Ge9Sn5 (R3m)

This crystal was derived from Ge9Si5 (R3m; itself made from Ge by substitution) by replacing Si by Sn.

Method
r2SCAN: meta-GGA DFT (our DFT code), gave the structure
PBEsol: plane-wave DFT (our DFT code), relaxed for itself

Computing times, on virtual CPUs of a shared AMD EPYC server
Method | k-points | One run
r2SCAN (our DFT code) | 9×9×9 | 3.1 min on 4 CPUs
PBEsol (our DFT code) | 9×9×9 | 3.1 min on 2 CPUs
r2SCAN+rVV10 (VASP) | 9×9×9 | not given
HSEsol (our DFT code) | 5×5×5 | 61 s on 12 CPUs
HSE06 (our DFT code) | 5×5×5 | 67 s on 12 CPUs
One run is the wall time to compute the 14-atom cell from scratch, at fixed geometry with those k-points, plus any analysis of its bands, orbitals and charges, which differs between methods.

For the thermal conductivity, force constants were fitted to randomly displaced supercells, with k-meshes of their own, for the phonons' Boltzmann equation with three-phonon, four-phonon and isotope scattering. The crystal is perfect, ordered and at its 0 K volume, and conduction and scattering by electrons are left out. With r2SCAN or PBEsol, half of about 90 measured crystals came within a fifth and nine in ten within a factor of 2, not counting the softest and most anharmonic, for which no value is given. Where a gap was too narrow for Born charges, long-range dipole forces are left out, which in tests changed a value by up to about 10%. A random alloy can conduct several times less than an ordered one, and tens of times less if its masses differ widely. A learned potential lacks long-range dipole forces, and is typically 10 to 25% from DFT.

Properties
Property | r2SCAN | PBEsol
Formation energy (eV/atom) | 0.048 | 0.043
Volume per atom (Å³) | 27.12 | 26.97
Mean lattice thermal conductivity at 300 K (W/(m K)) | 20.3 | 15.6
Bulk modulus (GPa) | n/a | 55

It has no band gap in r2SCAN, and the states at the Fermi level are mainly Ge p and Sn p. The machine-learned potential PET-OMAD-S disagrees on the mean lattice thermal conductivity at 300 K, giving 9.7 W/(m K).

Stability
At 0 K, r2SCAN finds no imaginary vibration at the zone centre. In r2SCAN it is unstable against its elements.

Structure
The crystal is trigonal, R3m (No. 160, hexagonal axes), with a = 4.248 Å, c = 72.862 Å. Its sites are Sn 3a (0, 0, 0.8969), 3a (0, 0, 0.1811), 3a (0, 0, 0.1421), 3a (0, 0, 0.4264), 3a (0, 0, 0.7107); Ge 3a (0, 0, 0.9976), 3a (0, 0, 0.3207), 3a (0, 0, 0.2868), 3a (0, 0, 0.6099), 3a (0, 0, 0.5761), 3a (0, 0, 0.8605), 3a (0, 0, 0.4627), 3a (0, 0, 0.7470), 3a (0, 0, 0.0314).